Relaxed structures: Hf3TaFe4

Films of Hf3TaFe4 with (110) faces were cut to different thicknesses. Each has the bulk's composition, and bare surfaces. The in-plane lattice was held at the bulk's, and all atoms relaxed.

Hf3TaFe4 (P4/mmm), spin-polarized, relaxed in r2SCAN:
{"group": "P4/mmm", "cell": {"a": 3.108, "c": 12.48}, "sites": [["Fe", "2h", 0.5, 0.5, 0.1258], ["Fe", "2h", 0.5, 0.5, 0.3823], ["Hf", "1a", 0, 0, 0], ["Hf", "2g", 0, 0, 0.2521], ["Ta", "1b", 0, 0, 0.5]]}

The (110) surface of Hf3TaFe4 (P4/mmm), 4.3 Å film, spin-polarized, relaxed in r2SCAN:
16
Lattice="12.4802 0 0 0 4.3952 0 0 0 15.1741" pbc="T T F"
Hf 0 2.198 6.322
Hf 3.195 2.198 6.349
Hf 9.285 2.198 6.349
Ta 6.24 2.198 6.492
Fe 4.784 0 6.745
Fe 7.696 0 6.745
Fe 1.581 0 6.851
Fe 10.899 0 6.851
Fe 1.581 2.198 8.323
Fe 10.899 2.198 8.323
Fe 4.784 2.198 8.429
Fe 7.696 2.198 8.429
Ta 6.24 0 8.682
Hf 3.195 0 8.825
Hf 9.285 0 8.825
Hf 0 0 8.852

The (110) surface of Hf3TaFe4 (P4/mmm), 4.3 Å film, spin-polarized, relaxed in PBEsol:
16
Lattice="12.357 0 0 0 4.3482 0 0 0 15.1741" pbc="T T F"
Hf 0 2.174 6.393
Hf 3.174 2.174 6.421
Hf 9.183 2.174 6.421
Ta 6.178 2.174 6.547
Fe 1.552 0 6.836
Fe 4.731 0 6.757
Fe 7.626 0 6.757
Fe 10.805 0 6.836
Fe 1.552 2.174 8.338
Fe 10.805 2.174 8.338
Fe 4.731 2.174 8.417
Fe 7.626 2.174 8.417
Ta 6.178 0 8.627
Hf 0 0 8.781
Hf 3.174 0 8.753
Hf 9.183 0 8.753

The (110) surface of Hf3TaFe4 (P4/mmm), 6.5 Å film, spin-polarized, relaxed in r2SCAN:
24
Lattice="12.4802 0 0 0 4.3952 0 0 0 17.3482" pbc="T T F"
Hf 0 2.198 6.39
Hf 3.166 2.198 6.373
Hf 9.314 2.198 6.373
Fe 1.586 0 6.507
Fe 10.894 0 6.507
Ta 6.24 2.198 6.531
Fe 4.795 0 6.576
Fe 7.685 0 6.576
Hf 0 0 8.674
Hf 3.134 0 8.674
Ta 6.24 0 8.674
Hf 9.346 0 8.674
Fe 1.589 2.198 8.674
Fe 4.785 2.198 8.674
Fe 7.695 2.198 8.674
Fe 10.891 2.198 8.674
Fe 1.586 0 10.841
Fe 4.795 0 10.772
Fe 7.685 0 10.772
Fe 10.894 0 10.841
Ta 6.24 2.198 10.817
Hf 0 2.198 10.958
Hf 3.166 2.198 10.975
Hf 9.314 2.198 10.975

The (110) surface of Hf3TaFe4 (P4/mmm), 6.5 Å film, spin-polarized, relaxed in PBEsol:
24
Lattice="12.357 0 0 0 4.3482 0 0 0 17.3482" pbc="T T F"
Hf 3.123 2.174 6.414
Hf 9.234 2.174 6.414
Hf 0 2.174 6.456
Fe 1.562 0 6.636
Fe 10.795 0 6.636
Ta 6.178 2.174 6.58
Fe 4.743 0 6.692
Fe 7.613 0 6.692
Hf 0 0 8.674
Hf 3.104 0 8.674
Ta 6.178 0 8.674
Hf 9.253 0 8.674
Fe 1.59 2.174 8.674
Fe 4.725 2.174 8.674
Fe 7.632 2.174 8.674
Fe 10.767 2.174 8.674
Fe 1.562 0 10.713
Fe 4.743 0 10.657
Fe 7.613 0 10.657
Fe 10.795 0 10.713
Ta 6.178 2.174 10.768
Hf 0 2.174 10.892
Hf 3.123 2.174 10.934
Hf 9.234 2.174 10.934

The (110) surface of Hf3TaFe4 (P4/mmm), 8.7 Å film, spin-polarized, relaxed in r2SCAN:
32
Lattice="12.4802 0 0 0 4.3952 0 0 0 19.5223" pbc="T T F"
Hf 0 2.198 6.384
Hf 3.177 2.198 6.369
Hf 9.304 2.198 6.369
Fe 1.588 0 6.464
Fe 10.892 0 6.464
Ta 6.24 2.198 6.546
Fe 4.806 0 6.571
Fe 7.674 0 6.571
Hf 3.121 0 8.649
Hf 9.359 0 8.649
Fe 1.58 2.198 8.592
Fe 4.772 2.198 8.629
Fe 7.708 2.198 8.629
Fe 10.901 2.198 8.592
Hf 0 0 8.661
Ta 6.24 0 8.685
Ta 6.24 2.198 10.838
Fe 1.58 0 10.93
Fe 4.772 0 10.893
Fe 7.708 0 10.893
Fe 10.901 0 10.93
Hf 0 2.198 10.862
Hf 3.121 2.198 10.873
Hf 9.359 2.198 10.873
Ta 6.24 0 12.977
Fe 4.806 2.198 12.951
Fe 7.674 2.198 12.951
Hf 0 0 13.138
Fe 1.588 2.198 13.058
Fe 10.892 2.198 13.058
Hf 3.177 0 13.154
Hf 9.304 0 13.154

The (110) surface of Hf3TaFe4 (P4/mmm), 8.7 Å film, spin-polarized, relaxed in PBEsol:
32
Lattice="12.357 0 0 0 4.3482 0 0 0 19.5223" pbc="T T F"
Hf 0 2.174 6.435
Hf 3.124 2.174 6.414
Hf 9.233 2.174 6.414
Ta 6.178 2.174 6.6
Fe 1.563 0 6.66
Fe 4.757 0 6.739
Fe 7.6 0 6.739
Fe 10.794 0 6.66
Fe 1.576 2.174 8.628
Fe 10.781 2.174 8.628
Hf 0 0 8.652
Hf 3.091 0 8.651
Ta 6.178 0 8.687
Hf 9.266 0 8.651
Fe 4.717 2.174 8.66
Fe 7.64 2.174 8.66
Ta 6.178 2.174 10.835
Fe 1.576 0 10.894
Fe 4.717 0 10.863
Fe 7.64 0 10.863
Fe 10.781 0 10.894
Hf 0 2.174 10.87
Hf 3.091 2.174 10.871
Hf 9.266 2.174 10.871
Fe 4.757 2.174 12.783
Fe 7.6 2.174 12.783
Ta 6.178 0 12.922
Fe 1.563 2.174 12.863
Fe 10.794 2.174 12.863
Hf 0 0 13.087
Hf 3.124 0 13.109
Hf 9.233 0 13.109

The (110) surface of Hf3TaFe4 (P4/mmm), 10.9 Å film, spin-polarized, relaxed in r2SCAN:
40
Lattice="12.4802 0 0 0 4.3952 0 0 0 21.6964" pbc="T T F"
Fe 1.591 0 6.437
Fe 10.889 0 6.437
Hf 0 2.198 6.367
Hf 3.182 2.198 6.358
Hf 9.299 2.198 6.358
Fe 4.812 0 6.569
Fe 7.668 0 6.569
Ta 6.24 2.198 6.552
Hf 0 0 8.638
Hf 3.123 0 8.631
Hf 9.357 0 8.631
Fe 1.581 2.198 8.578
Fe 4.775 2.198 8.64
Fe 7.705 2.198 8.64
Fe 10.899 2.198 8.578
Ta 6.24 0 8.691
Fe 1.576 0 10.848
Fe 4.768 0 10.848
Fe 7.712 0 10.848
Fe 10.904 0 10.848
Hf 0 2.198 10.848
Hf 3.116 2.198 10.848
Ta 6.24 2.198 10.848
Hf 9.364 2.198 10.848
Ta 6.24 0 13.005
Hf 0 0 13.058
Hf 3.123 0 13.065
Hf 9.357 0 13.065
Fe 1.581 2.198 13.119
Fe 4.775 2.198 13.056
Fe 7.705 2.198 13.056
Fe 10.899 2.198 13.119
Fe 4.812 0 15.127
Fe 7.668 0 15.127
Ta 6.24 2.198 15.144
Fe 1.591 0 15.26
Fe 10.889 0 15.26
Hf 0 2.198 15.33
Hf 3.182 2.198 15.338
Hf 9.299 2.198 15.338

The (110) surface of Hf3TaFe4 (P4/mmm), 10.9 Å film, spin-polarized, relaxed in PBEsol:
40
Lattice="12.357 0 0 0 4.3482 0 0 0 21.6964" pbc="T T F"
Hf 0 2.174 6.404
Hf 3.125 2.174 6.397
Hf 9.232 2.174 6.397
Ta 6.178 2.174 6.61
Fe 1.572 0 6.659
Fe 4.763 0 6.749
Fe 7.594 0 6.749
Fe 10.785 0 6.659
Hf 0 0 8.631
Hf 3.092 0 8.643
Hf 9.265 0 8.643
Fe 1.578 2.174 8.647
Fe 10.779 2.174 8.647
Ta 6.178 0 8.701
Fe 4.723 2.174 8.705
Fe 7.634 2.174 8.705
Fe 1.565 0 10.848
Fe 4.721 0 10.848
Fe 7.636 0 10.848
Fe 10.792 0 10.848
Hf 0 2.174 10.848
Hf 3.081 2.174 10.848
Ta 6.178 2.174 10.848
Hf 9.276 2.174 10.848
Ta 6.178 0 12.996
Fe 1.578 2.174 13.05
Fe 4.723 2.174 12.991
Fe 7.634 2.174 12.991
Fe 10.779 2.174 13.05
Hf 0 0 13.066
Hf 3.092 0 13.053
Hf 9.265 0 13.053
Fe 4.763 0 14.948
Fe 7.594 0 14.948
Fe 1.572 0 15.038
Fe 10.785 0 15.038
Ta 6.178 2.174 15.087
Hf 0 2.174 15.293
Hf 3.125 2.174 15.3
Hf 9.232 2.174 15.3
